Ti2Sn3S4Se6 (P3m1)

This crystal was built from Hf2Sn3S4Se6 (P3m1; itself made from SnSe2 by substitution) by replacing Hf by Ti.

How was it computed?
r2SCAN+D3(BJ): meta-GGA DFT (our DFT code), gave the structure
HSE06+D3(BJ): hybrid DFT (our DFT code), relaxed for itself

Computing times, on virtual CPUs of a shared AMD EPYC server
Method | k-points | One run
r2SCAN+D3(BJ) (our DFT code) | 8×8×1 | 63 s on 1 CPU
PBEsol0 (our DFT code) | 4×4×1 | 72 s on 2 CPUs
HSE06+D3(BJ) (our DFT code) | 4×4×1 | 60 s on 2 CPUs
One run is the wall time to compute the 15-atom cell from scratch, at fixed geometry with those k-points, plus any analysis of its bands, orbitals and charges, which differs between methods. Semilocal runs correct the energies, forces and stresses of HSE06+D3(BJ) (our DFT code) for a coarse k-mesh, and a single run's time leaves them out.

The formation energy's elemental references include the S8 molecule. HSE06+D3(BJ) (our DFT code): In tests on layered crystals, this functional made a layer's own lattice about 1% too small, and put the layers about 3% too close. The HSE06+D3(BJ) k-mesh is coarse, which can put its gap about 0.1 eV off.

What does the calculation predict?
Property | r2SCAN+D3(BJ) | HSE06+D3(BJ)
Band gap (eV) | 0.05 | 0.35
Formation energy (eV/atom) | −0.830 | −0.828
Volume per atom (Å³) | 23.38 | 21.97
Harmonic-mean hole mass (m_e) | n/a | 0.20

The r2SCAN+D3(BJ) gap is so narrow that the bands may be crossed or inverted. The hybrid PBEsol0 in our DFT code disagrees on the band gap, giving 0.98 eV. BEEF-vdW in the program VASP disagrees on the volume per atom, giving 26.07 Å³.

What is known of its stability?
At 0 K, r2SCAN+D3(BJ) finds no imaginary vibration at the zone centre, though rVV10 in our DFT code finds it unstable, with imaginary vibration at the zone centre (down to 79i cm⁻¹).

Where are the atoms?
data_Ti2Sn3S4Se6
_symmetry_space_group_name_H-M 'P3m1'
_symmetry_Int_Tables_number 156
_cell_length_a 3.665
_cell_length_b 3.665
_cell_length_c 30.151
_cell_angle_alpha 90
_cell_angle_beta 90
_cell_angle_gamma 120
loop_
_atom_site_label
_atom_site_fract_x
_atom_site_fract_y
_atom_site_fract_z
S1 0.6667 0.3333 0.3554
S2 0.3333 0.6667 0.4412
S3 0.6667 0.3333 0.7434
S4 0.3333 0.6667 0.6438
Se1 0.6667 0.3333 0.1608
Se2 0.3333 0.6667 0.059
Se3 0.3333 0.6667 0.2581
Se4 0.6667 0.3333 0.5414
Se5 0.6667 0.3333 0.9512
Se6 0.3333 0.6667 0.8457
Sn1 0 0 0.0051
Sn2 0 0 0.5951
Sn3 0 0 0.792
Ti1 0 0 0.2095
Ti2 0 0 0.3983